Relaxed structures: MgPt9Al2

One point defect at a time was put into MgPt9Al2: Al vacancy; Pt vacancy (site 1 of 4); Mg-on-Pt antisite (site 2 of 4). The perfect cell has 48 atoms. Its lattice was held, and the atoms relaxed.

A neutral Al vacancy in MgPt9Al2 (P4/mmm), 48-atom cell, relaxed in r2SCAN:
{"group": "I4mm", "cell": {"a": 7.808, "c": 23.39}, "sites": [["Al", "2a", 0, 0, 0.3314], ["Al", "2a", 0, 0, 0.6661], ["Al", "2a", 0, 0, 0.8331], ["Al", "4b", 0, 0.5, 0.1664], ["Al", "4b", 0, 0.5, 0.3329], ["Mg", "2a", 0, 0, 0.0009], ["Mg", "2a", 0, 0, 0.5005], ["Mg", "4b", 0, 0.5, 0.0007], ["Pt", "8c", 0.2488, 0.2488, 0.1677], ["Pt", "8c", 0.2497, 0.2497, 0.8322], ["Pt", "8c", 0.2497, 0.2497, 0.0002], ["Pt", "8d", 0, 0.2486, 0.086], ["Pt", "8d", 0, 0.2495, 0.4145], ["Pt", "8d", 0, 0.2498, 0.9148], ["Pt", "8d", 0, 0.25, 0.2498], ["Pt", "8d", 0, 0.2505, 0.7494], ["Pt", "8d", 0, 0.2507, 0.5859]]}

A neutral Al vacancy in MgPt9Al2 (P4/mmm), 48-atom cell, relaxed in PBEsol:
{"group": "I4mm", "cell": {"a": 7.777, "c": 23.288}, "sites": [["Al", "2a", 0, 0, 0.3317], ["Al", "2a", 0, 0, 0.6662], ["Al", "2a", 0, 0, 0.8331], ["Al", "4b", 0, 0.5, 0.1663], ["Al", "4b", 0, 0.5, 0.3328], ["Mg", "2a", 0, 0, 0.0008], ["Mg", "2a", 0, 0, 0.5005], ["Mg", "4b", 0, 0.5, 0.0008], ["Pt", "8c", 0.2485, 0.2485, 0.1676], ["Pt", "8c", 0.2497, 0.2497, 0.0003], ["Pt", "8c", 0.2499, 0.2499, 0.8322], ["Pt", "8d", 0, 0.2482, 0.0861], ["Pt", "8d", 0, 0.2495, 0.2496], ["Pt", "8d", 0, 0.2496, 0.4147], ["Pt", "8d", 0, 0.2498, 0.9149], ["Pt", "8d", 0, 0.2507, 0.7494], ["Pt", "8d", 0, 0.2508, 0.5858]]}

A neutral Pt vacancy (site 1 of 4) in MgPt9Al2 (P4/mmm), 48-atom cell, relaxed in r2SCAN:
{"group": "I4/mmm", "cell": {"a": 7.808, "c": 23.39}, "sites": [["Al", "16m", 0.2486, 0.2486, 0.1659], ["Mg", "8h", 0.2401, 0.2401, 0.5], ["Pt", "2a", 0, 0, 0], ["Pt", "4c", 0, 0.5, 0], ["Pt", "4e", 0, 0, 0.1674], ["Pt", "4e", 0, 0, 0.3321], ["Pt", "8g", 0, 0.5, 0.1677], ["Pt", "16n", 0, 0.2474, 0.414], ["Pt", "16n", 0, 0.2502, 0.2499], ["Pt", "16n", 0, 0.2504, 0.0846]]}

A neutral Pt vacancy (site 1 of 4) in MgPt9Al2 (P4/mmm), 48-atom cell, relaxed in PBEsol:
{"group": "I4/mmm", "cell": {"a": 7.777, "c": 23.288}, "sites": [["Al", "16m", 0.2486, 0.2486, 0.3341], ["Mg", "8h", 0.2398, 0.2398, 0], ["Pt", "2b", 0, 0, 0.5], ["Pt", "4c", 0, 0.5, 0], ["Pt", "4e", 0, 0, 0.1679], ["Pt", "4e", 0, 0, 0.3326], ["Pt", "8g", 0, 0.5, 0.1677], ["Pt", "16n", 0, 0.2478, 0.0861], ["Pt", "16n", 0, 0.2502, 0.25], ["Pt", "16n", 0, 0.2502, 0.4156]]}

A neutral Mg-on-Pt antisite (site 2 of 4) in MgPt9Al2 (P4/mmm), 48-atom cell, relaxed in r2SCAN:
{"group": "Immm", "cell": {"a": 7.808, "b": 7.808, "c": 23.39}, "sites": [["Al", "8m", 0.2391, 0.5, 0.4128], ["Al", "8m", 0.2478, 0.5, 0.083], ["Mg", "2a", 0, 0, 0], ["Mg", "8m", 0.2491, 0, 0.2495], ["Pt", "2b", 0, 0.5, 0.5], ["Pt", "2c", 0, 0, 0.5], ["Pt", "2d", 0, 0.5, 0], ["Pt", "4i", 0, 0, 0.1641], ["Pt", "4i", 0, 0, 0.335], ["Pt", "4j", 0, 0.5, 0.1672], ["Pt", "4j", 0, 0.5, 0.3348], ["Pt", "8l", 0, 0.2466, 0.0817], ["Pt", "8l", 0, 0.2469, 0.4182], ["Pt", "8l", 0, 0.2484, 0.2503], ["Pt", "8n", 0.2473, 0.2408, 0], ["Pt", "16o", 0.2492, 0.2517, 0.1642]]}

A neutral Mg-on-Pt antisite (site 2 of 4) in MgPt9Al2 (P4/mmm), 48-atom cell, relaxed in PBEsol:
{"group": "Immm", "cell": {"a": 7.777, "b": 7.777, "c": 23.288}, "sites": [["Al", "8m", 0.2398, 0.5, 0.413], ["Al", "8m", 0.2481, 0.5, 0.0831], ["Mg", "2a", 0, 0, 0], ["Mg", "8m", 0.249, 0, 0.2495], ["Pt", "2b", 0, 0.5, 0.5], ["Pt", "2c", 0, 0, 0.5], ["Pt", "2d", 0, 0.5, 0], ["Pt", "4i", 0, 0, 0.1642], ["Pt", "4i", 0, 0, 0.3349], ["Pt", "4j", 0, 0.5, 0.1672], ["Pt", "4j", 0, 0.5, 0.3346], ["Pt", "8l", 0, 0.2475, 0.418], ["Pt", "8l", 0, 0.2475, 0.0819], ["Pt", "8l", 0, 0.2486, 0.2503], ["Pt", "8n", 0.2478, 0.2424, 0], ["Pt", "16o", 0.2494, 0.2515, 0.1645]]}
